Relaxed structures: SrC2N2S2

A uniaxial stress strained SrC2N2S2 along [010]. Positive strain is tensile. The atoms and the rest of the lattice relaxed, so that the only stress is the imposed one.

SrC2N2S2 (C2/c), relaxed in PBEsol (GPAW):
{"group": "C2/c", "cell": {"a": 9.924, "b": 6.518, "c": 8.01, "beta": 90.77}, "sites": [["C", "8f", 0.1205, 0.3649, 0.3971], ["N", "8f", 0.0601, 0.2212, 0.4482], ["S", "8f", 0.205, 0.4413, 0.8251], ["Sr", "4e", 0, 0.0922, 0.75]]}

SrC2N2S2 (C2/c), relaxed in PBE (SIESTA):
{"group": "C2/c", "cell": {"a": 10.296, "b": 6.6, "c": 8.213, "beta": 90.52}, "sites": [["C", "8f", 0.1202, 0.3626, 0.102], ["N", "8f", 0.0597, 0.2164, 0.0526], ["S", "8f", 0.2043, 0.4422, 0.6711], ["Sr", "4e", 0, 0.0947, 0.75]]}

SrC2N2S2 (C2/c), -0.8% uniaxial strain along [010], relaxed in PBEsol (GPAW):
{"group": "C2/c", "cell": {"a": 9.967, "b": 6.466, "c": 8.026, "beta": 90.74}, "sites": [["C", "8f", 0.1209, 0.3664, 0.3978], ["N", "8f", 0.0599, 0.2224, 0.4489], ["S", "8f", 0.2058, 0.4392, 0.8259], ["Sr", "4e", 0, 0.0916, 0.75]]}

SrC2N2S2 (C2/c), -0.8% uniaxial strain along [010], relaxed in PBE (SIESTA):
{"group": "C2/c", "cell": {"a": 10.343, "b": 6.549, "c": 8.231, "beta": 90.54}, "sites": [["C", "8f", 0.1205, 0.3638, 0.1014], ["N", "8f", 0.0597, 0.2171, 0.052], ["S", "8f", 0.2048, 0.44, 0.6703], ["Sr", "4e", 0, 0.0943, 0.75]]}

SrC2N2S2 (C2/c), -1.6% uniaxial strain along [010], relaxed in PBEsol (GPAW):
{"group": "C2/c", "cell": {"a": 10.017, "b": 6.414, "c": 8.043, "beta": 90.63}, "sites": [["C", "8f", 0.1212, 0.3677, 0.3983], ["N", "8f", 0.0597, 0.2234, 0.4495], ["S", "8f", 0.2064, 0.4372, 0.8263], ["Sr", "4e", 0, 0.0911, 0.75]]}

SrC2N2S2 (C2/c), -1.6% uniaxial strain along [010], relaxed in PBE (SIESTA):
{"group": "C2/c", "cell": {"a": 10.403, "b": 6.496, "c": 8.245, "beta": 90.58}, "sites": [["C", "8f", 0.1208, 0.365, 0.1009], ["N", "8f", 0.0597, 0.2178, 0.0515], ["S", "8f", 0.2052, 0.438, 0.6697], ["Sr", "4e", 0, 0.094, 0.75]]}

SrC2N2S2 (C2/c), -2.4% uniaxial strain along [010], relaxed in PBEsol (GPAW):
{"group": "C2/c", "cell": {"a": 10.067, "b": 6.362, "c": 8.063, "beta": 90.54}, "sites": [["C", "8f", 0.1215, 0.3691, 0.3989], ["N", "8f", 0.0596, 0.2243, 0.4502], ["S", "8f", 0.207, 0.4351, 0.8269], ["Sr", "4e", 0, 0.0905, 0.75]]}

SrC2N2S2 (C2/c), -2.4% uniaxial strain along [010], relaxed in PBE (SIESTA):
{"group": "C2/c", "cell": {"a": 10.457, "b": 6.443, "c": 8.263, "beta": 90.61}, "sites": [["C", "8f", 0.1211, 0.3663, 0.1004], ["N", "8f", 0.0597, 0.2186, 0.0508], ["S", "8f", 0.2056, 0.4359, 0.6692], ["Sr", "4e", 0, 0.0935, 0.75]]}

SrC2N2S2 (C2/c), -2.4% uniaxial strain along [010], other dimensions held, relaxed in PBEsol (GPAW):
{"group": "C2/c", "cell": {"a": 9.925, "b": 6.362, "c": 8.009, "beta": 90.76}, "sites": [["C", "8f", 0.1216, 0.371, 0.3995], ["N", "8f", 0.059, 0.226, 0.4504], ["S", "8f", 0.2082, 0.4328, 0.8281], ["Sr", "4e", 0, 0.0896, 0.75]]}

SrC2N2S2 (C2/c), -2.4% uniaxial strain along [010], other dimensions held, relaxed in PBE (SIESTA):
{"group": "C2/c", "cell": {"a": 10.292, "b": 6.443, "c": 8.214, "beta": 90.54}, "sites": [["C", "8f", 0.1214, 0.3683, 0.1], ["N", "8f", 0.0592, 0.2204, 0.0505], ["S", "8f", 0.2072, 0.4337, 0.6688], ["Sr", "4e", 0, 0.0924, 0.75]]}
